Relaxed structures: Sc4InN5

Biaxial strain was applied to Sc4InN5 in the (010) plane. Positive strain is tensile. The atoms and the rest of the lattice relaxed, so that the only stress is the imposed one.

Sc4InN5 (Immm), -0.8% biaxial strain in the (010) plane, relaxed in PBE (VASP):
{"group": "Immm", "cell": {"a": 3.204, "b": 4.584, "c": 15.957}, "sites": [["In", "2c", 0, 0, 0.5], ["N", "2b", 0, 0.5, 0.5], ["N", "4j", 0, 0.5, 0.1056], ["N", "4j", 0, 0.5, 0.3011], ["Sc", "4i", 0, 0, 0.1009], ["Sc", "4i", 0, 0, 0.2995]]}

Sc4InN5 (Immm), +0.8% biaxial strain in the (010) plane, relaxed in PBE (VASP):
{"group": "Immm", "cell": {"a": 3.256, "b": 4.534, "c": 16.214}, "sites": [["In", "2c", 0, 0, 0.5], ["N", "2b", 0, 0.5, 0.5], ["N", "4j", 0, 0.5, 0.1061], ["N", "4j", 0, 0.5, 0.3012], ["Sc", "4i", 0, 0, 0.1013], ["Sc", "4i", 0, 0, 0.2996]]}

Sc4InN5 (Immm), +1.6% biaxial strain in the (010) plane, relaxed in PBE (VASP):
{"group": "Immm", "cell": {"a": 3.282, "b": 4.511, "c": 16.343}, "sites": [["In", "2c", 0, 0, 0.5], ["N", "2b", 0, 0.5, 0.5], ["N", "4j", 0, 0.5, 0.1064], ["N", "4j", 0, 0.5, 0.3013], ["Sc", "4i", 0, 0, 0.1015], ["Sc", "4i", 0, 0, 0.2996]]}

Sc4InN5 (Immm), +1.6% biaxial strain in the (010) plane, other dimensions held, relaxed in PBE (VASP):
{"group": "Immm", "cell": {"a": 3.282, "b": 4.559, "c": 16.343}, "sites": [["In", "2c", 0, 0, 0.5], ["N", "2b", 0, 0.5, 0.5], ["N", "4j", 0, 0.5, 0.1063], ["N", "4j", 0, 0.5, 0.3012], ["Sc", "4i", 0, 0, 0.1014], ["Sc", "4i", 0, 0, 0.2996]]}
